SrCa5Te6 (C2/m)

The starting structure is a calculated one from the Alexandria database (agm006125611).

We optimised the atoms and lattice with plane-wave r2SCAN in our DFT code, keeping the symmetry. For comparison we relaxed it with the hybrid HSE06 (VASP).

Computing times, on virtual CPUs of a shared AMD EPYC server
Method | k-points | One run
r2SCAN (our DFT code) | 4×4×4 | 1.7 min on 1 CPU
rSCAN (VASP) | 4×4×4 | not given
v2-sregTM (VASP) | 4×4×4 | not given
HSE12+SOC (our DFT code) | 2×2×2 | 3 min on 4 CPUs
HSE06 (VASP) | 2×2×2 | not given
One run is the wall time to compute the 12-atom cell from scratch, at fixed geometry with those k-points, plus any analysis of its bands, orbitals and charges, which differs between methods. Semilocal runs correct the energies, forces and stresses of HSE12+SOC (our DFT code) and HSE06 (VASP) for a coarse k-mesh, and a single run's time leaves them out.

Spin-orbit coupling is left out of the properties listed below, though the crystal holds Te. For the thermal conductivity, force constants were fitted to randomly displaced supercells, with k-meshes of their own, for the phonons' Boltzmann equation with three-phonon, four-phonon and isotope scattering. The crystal is perfect, ordered and at its 0 K volume, and conduction and scattering by electrons are left out. With r2SCAN or PBEsol, half of about 90 measured crystals came within a fifth and nine in ten within a factor of 2, not counting the softest and most anharmonic, for which no value is given. Heat that tunnels between modes is added, by Wigner's formula. A random alloy can conduct several times less than an ordered one, and tens of times less if its masses differ widely. A learned potential lacks long-range dipole forces, and is typically 10 to 25% from DFT. The HSE06 k-mesh is coarse, which can put its gap about 0.05 eV off.

The crystal is monoclinic (C2/m). Its primitive cell in extended XYZ format, in Å:
12
Lattice="3.9423 -6.8279 -0.0001 3.9423 6.8279 -0.0001 -2.6299 0 7.432" pbc="T T T"
Ca 2.627 0 3.716
Ca 3.942 -2.284 0
Ca 3.942 2.284 0
Ca 2.627 -4.572 3.716
Ca 2.627 4.572 3.716
Sr 0 0 0
Te 0.057 0 5.542
Te 5.198 0 1.889
Te 3.911 -2.325 5.542
Te 1.344 2.325 1.889
Te 1.344 -2.325 1.889
Te 3.911 2.325 5.542

At 0 K, r2SCAN finds no imaginary vibration at the zone centre.

Method | Band gap (eV) | Formation energy (eV/atom) | Volume per atom (Å³) | Mean lattice thermal conductivity at 300 K (W/(m K))
r2SCAN | 1.99 | −1.940 | 33.34 | 6.01
HSE06 | 2.36 | −1.852 | 33.35 | n/a

In r2SCAN the gap is indirect; the valence edge is mainly Te p; the conduction edge is mainly Ca d. PBEsol in our DFT code disagrees on the band gap, giving 1.39 eV.